Relaxed structures: SrPdSi

Films of SrPdSi with (001) faces were cut to different thicknesses. Each has the bulk's composition, and bare surfaces. The in-plane lattice was held at the bulk's, and all atoms relaxed.

The (001) surface of SrPdSi (P213), 6.5 Å film, relaxed in r2SCAN:
12
Lattice="6.5271 0 0 0 6.5271 0 0 0 18.3186" pbc="T T F"
Pd 5.337 1.044 6.623
Sr 2.665 2.562 6.755
Si 3.741 5.934 7.08
Si 6.024 2.665 8.079
Sr 0.713 5.76 8.233
Pd 4.365 4.268 8.591
Pd 1.101 2.259 9.727
Sr 3.976 0.767 10.085
Si 2.761 3.862 10.24
Si 0.478 0.593 11.238
Sr 5.928 3.965 11.564
Pd 2.073 5.483 11.696

The (001) surface of SrPdSi (P213), 6.5 Å film, relaxed in PBEsol:
12
Lattice="6.4757 0 0 0 6.4757 0 0 0 18.3186" pbc="T T F"
Pd 5.301 1.033 6.617
Sr 2.641 2.534 6.797
Si 3.711 5.894 7.095
Si 5.966 2.648 8.079
Sr 0.714 5.715 8.244
Pd 4.331 4.247 8.607
Pd 1.094 2.229 9.711
Sr 3.952 0.76 10.075
Si 2.728 3.828 10.239
Si 0.473 0.581 11.223
Sr 5.879 3.941 11.521
Pd 2.063 5.443 11.701

The (001) surface of SrPdSi (P213), 9.7 Å film, relaxed in r2SCAN:
18
Lattice="6.5271 0 0 0 6.5271 0 0 0 21.5564" pbc="T T F"
Pd 5.377 1.11 6.582
Sr 2.626 2.523 6.716
Si 3.814 5.981 7.055
Si 6.001 2.679 8.122
Sr 0.753 5.761 8.242
Pd 4.314 4.271 8.545
Pd 1.058 2.178 9.771
Sr 4.044 0.763 10.047
Si 2.705 3.797 10.19
Si 0.559 0.533 11.367
Sr 5.747 4.027 11.51
Pd 2.206 5.442 11.785
Pd 5.476 1.007 13.012
Sr 2.51 2.498 13.314
Si 3.789 5.943 13.435
Si 5.977 2.718 14.501
Sr 0.637 5.787 14.84
Pd 4.414 4.373 14.974

The (001) surface of SrPdSi (P213), 9.7 Å film, relaxed in PBEsol:
18
Lattice="6.4757 0 0 0 6.4757 0 0 0 21.5564" pbc="T T F"
Pd 5.349 1.105 6.591
Sr 2.599 2.492 6.773
Si 3.788 5.952 7.083
Si 5.954 2.662 8.14
Sr 0.756 5.716 8.276
Pd 4.286 4.247 8.562
Pd 1.057 2.146 9.77
Sr 4.02 0.755 10.057
Si 2.686 3.761 10.193
Si 0.552 0.523 11.363
Sr 5.694 3.993 11.499
Pd 2.181 5.384 11.786
Pd 5.427 1.009 12.995
Sr 2.482 2.479 13.28
Si 3.76 5.9 13.417
Si 5.926 2.714 14.474
Sr 0.639 5.729 14.783
Pd 4.365 4.343 14.965

The (001) surface of SrPdSi (P213), 13.0 Å film, relaxed in r2SCAN:
24
Lattice="6.5271 0 0 0 6.5271 0 0 0 24.7942" pbc="T T F"
Pd 5.337 1.087 6.581
Sr 2.613 2.53 6.696
Si 3.773 5.957 7.024
Si 5.995 2.679 8.088
Sr 0.737 5.764 8.248
Pd 4.307 4.274 8.537
Pd 1.066 2.205 9.731
Sr 4.047 0.775 10.013
Si 2.707 3.817 10.189
Si 0.583 0.57 11.347
Sr 5.758 4.036 11.531
Pd 2.238 5.478 11.786
Pd 5.502 1.049 13.008
Sr 2.495 2.491 13.263
Si 3.846 5.957 13.448
Si 5.97 2.71 14.606
Sr 0.784 5.752 14.781
Pd 4.33 4.322 15.063
Pd 1.043 2.253 16.257
Sr 4.001 0.763 16.546
Si 2.731 3.848 16.706
Si 0.51 0.57 17.77
Sr 5.877 3.997 18.098
Pd 2.074 5.44 18.213

The (001) surface of SrPdSi (P213), 13.0 Å film, relaxed in PBEsol:
24
Lattice="6.4757 0 0 0 6.4757 0 0 0 24.7942" pbc="T T F"
Pd 5.306 1.072 6.61
Sr 2.586 2.496 6.763
Si 3.732 5.924 7.067
Si 5.944 2.659 8.119
Sr 0.737 5.715 8.296
Pd 4.276 4.248 8.567
Pd 1.065 2.175 9.74
Sr 4.022 0.77 10.034
Si 2.686 3.783 10.209
Si 0.576 0.56 11.353
Sr 5.709 4.005 11.541
Pd 2.215 5.427 11.799
Pd 5.453 1.049 12.996
Sr 2.471 2.471 13.253
Si 3.814 5.916 13.442
Si 5.924 2.693 14.585
Sr 0.784 5.706 14.761
Pd 4.303 4.301 15.054
Pd 1.038 2.228 16.227
Sr 3.974 0.761 16.498
Si 2.706 3.816 16.676
Si 0.494 0.552 17.728
Sr 5.824 3.98 18.031
Pd 2.068 5.404 18.185
